Relaxed structures: W4Ge3Si5

One point defect at a time was put into W4Ge3Si5: W vacancy (next to 6 Ge and 4 Si); Si-on-W antisite (next to 2 Ge and 8 Si). The perfect cell has 24 atoms. Its lattice was held, and the atoms relaxed.

W4Ge3Si5 (Amm2), relaxed in rev-vdW-DF2 (CP2K):
{"group": "Amm2", "cell": {"a": 3.275, "b": 6.556, "c": 16.077}, "sites": [["Ge", "2b", 0.5, 0, 0.3326], ["Ge", "2b", 0.5, 0, 0.6655], ["Ge", "2b", 0.5, 0, 0.8327], ["Si", "2b", 0.5, 0, 0.1666], ["Si", "4d", 0, 0.2441, 0.0816], ["Si", "4d", 0, 0.2486, 0.4214], ["W", "2b", 0.5, 0, 0.0012], ["W", "2b", 0.5, 0, 0.5002], ["W", "4d", 0, 0.2457, 0.2477]]}

A neutral W vacancy (next to 6 Ge and 4 Si) in W4Ge3Si5 (Amm2), 24-atom cell, relaxed in rev-vdW-DF2 (CP2K):
23
Lattice="6.5495 0 0 0 -6.5559 0 -3.2748 3.278 -8.0384" pbc="T T T"
Si 0 -1.64 -6.846
Si 3.275 -1.629 -6.765
Si 0 1.623 -6.765
Si 3.275 1.617 -6.718
Ge -1.595 -3.243 -5.331
Ge 1.595 -3.243 -5.331
Ge -1.576 -0.069 -5.299
Ge 1.576 -0.069 -5.299
W 3.275 -1.611 -3.982
W 0 1.593 -3.981
W 3.275 1.617 -3.983
Ge 1.588 -3.221 -2.696
Ge 4.962 -3.221 -2.696
Si 1.628 -0.004 -2.694
Si 4.922 -0.004 -2.694
Si 3.275 -4.938 -1.353
Si 0 -4.957 -1.321
Si 0 -1.6 -1.264
Si 3.275 -1.605 -1.32
W 1.634 -3.277 -0.003
W 4.916 -3.277 -0.003
W 1.636 -0.004 -0.025
W 4.914 -0.004 -0.025

A neutral Si-on-W antisite (next to 2 Ge and 8 Si) in W4Ge3Si5 (Amm2), 24-atom cell, relaxed in r2SCAN (our DFT code):
24
Lattice="6.5062 0 0 0 -6.5117 0 -3.2531 3.2558 -7.9443" pbc="T T T"
W -1.562 -0.018 -7.929
W -1.619 3.244 -7.94
Si 0.041 -1.67 -6.683
Si 3.239 -1.612 -6.728
Si 3.289 1.566 -6.689
Si -0.12 1.731 -6.559
Ge 1.657 -3.279 -5.268
Ge -1.672 -3.223 -5.257
Ge -1.61 -0.035 -5.262
Ge 1.637 -0.016 -5.303
W 0.017 -1.632 -3.92
W 3.247 -1.601 -3.932
W -0.006 1.6 -3.917
W 3.278 1.574 -3.919
Ge 1.643 -3.29 -2.616
Ge 4.891 -3.273 -2.562
Si 1.589 0.026 -2.648
Si 4.908 -0.023 -2.631
Si 3.144 -1.479 -1.375
Si 3.266 -4.992 -1.287
Si 0.008 -4.937 -1.252
Si 0.064 -1.613 -1.284
Si 4.474 -2.899 -0.014
W 4.894 -0.075 0

A neutral Si-on-W antisite (next to 2 Ge and 8 Si) in W4Ge3Si5 (Amm2), 24-atom cell, relaxed in PBEsol (our DFT code):
24
Lattice="6.4816 0 0 0 -6.4853 0 -3.2408 3.2426 -7.9557" pbc="T T T"
W -1.617 3.234 -7.952
W -1.551 -0.016 -7.941
Si 0.031 -1.669 -6.678
Si 3.213 -1.593 -6.732
Si 3.28 1.57 -6.685
Si -0.108 1.716 -6.573
Ge 1.651 -3.265 -5.276
Ge -1.667 -3.21 -5.27
Ge -1.604 -0.035 -5.274
Ge 1.624 -0.01 -5.307
W 0.016 -1.625 -3.928
W 3.232 -1.591 -3.939
W -0.01 1.597 -3.923
W 3.265 1.568 -3.927
Ge 1.638 -3.277 -2.62
Ge 4.865 -3.253 -2.578
Si 1.581 0.027 -2.647
Si 4.889 -0.023 -2.633
Si 3.138 -1.484 -1.373
Si 3.251 -4.968 -1.294
Si -0.004 -4.902 -1.255
Si 0.06 -1.607 -1.291
Si 4.502 -2.929 -0.015
W 4.873 -0.077 0.001

A neutral Si-on-W antisite (next to 2 Ge and 8 Si) in W4Ge3Si5 (Amm2), 24-atom cell, relaxed in rev-vdW-DF2 (CP2K):
24
Lattice="6.5495 0 0 0 -6.5559 0 -3.2748 3.278 -8.0384" pbc="T T T"
W -1.573 -0.018 -8.023
W -1.627 3.265 -8.036
Si 0.032 -1.69 -6.769
Si 3.252 -1.615 -6.83
Si 3.316 1.584 -6.779
Si -0.12 1.744 -6.64
Ge 1.653 -0.02 -5.357
Ge 1.67 -3.303 -5.323
Ge -1.689 -3.241 -5.315
Ge -1.619 -0.037 -5.323
W 0.018 -1.638 -3.957
W 3.269 -1.605 -3.964
W -0.006 1.605 -3.958
W 3.303 1.577 -3.956
Si 1.598 0.027 -2.679
Si 4.941 -0.026 -2.661
Ge 1.657 -3.313 -2.647
Ge 4.928 -3.297 -2.6
Si 3.166 -1.485 -1.389
Si 0.007 -4.972 -1.264
Si 3.28 -5.037 -1.305
Si 0.072 -1.611 -1.301
Si 4.495 -2.924 -0.021
W 4.929 -0.076 -0.002
